Crystal record: BaSrBiSb5 (P4/mmm)

BaSrBiSb5 was built from BaSrBi6 (P4/mmm; itself made from BaBi3 by substitution) by replacing 83.3% of the Bi by Sb in an ordered pattern.

How was it computed?
Structure relaxed by PBEsol in the program VASP. Relaxed separately: the machine-learned potential MACE-MPA-0.

Computing times, on virtual CPUs of a shared server
Method | k-points | One run
PBEsol (VASP) | 7×7×4 | 5 min on 1 CPU
r2SCAN (VASP) | 7×7×4 | 13 min on 1 CPU
MACE-MPA-0 | n/a | under 1 s on 1 CPU
One run is the wall time to compute the 8-atom cell from scratch, at fixed geometry with those k-points, plus any analysis of its bands, orbitals and charges, which differs between methods.

A machine-learned potential finds that this structure, once disturbed, distorts and gains at least 20 meV per atom. The density of states is a broadened average over interpolated bands, and can be 20% or more from the value at the Fermi level itself. In a related crystal, the density of states within 0.4 eV of E_F still moved on a denser k-mesh.

Where are the atoms?
The crystal is tetragonal, P4/mmm (No. 123), with a = 4.980 Å, c = 9.482 Å. Its sites are Sr 1b (0, 0, 1/2); Ba 1a (0, 0, 0); Sb 1c (1/2, 1/2, 0), 4i (0, 1/2, 0.255); Bi 1d (1/2, 1/2, 1/2).

What is known of its stability?
At 0 K, MACE-MPA-0 finds it unstable, with imaginary vibration at the zone centre (down to 39i cm⁻¹).

What does the calculation predict?
Property | PBEsol | MACE-MPA-0
Formation energy (eV/atom) | −0.460 | −0.421
Volume per atom (Å³) | 29.39 | 31.09
Bulk modulus (GPa) | n/a | 44
Density of states within 0.4 eV of E_F (states/eV per atom) | 0.59 | n/a

It has no band gap in PBEsol, and the states at the Fermi level are mainly Sb p.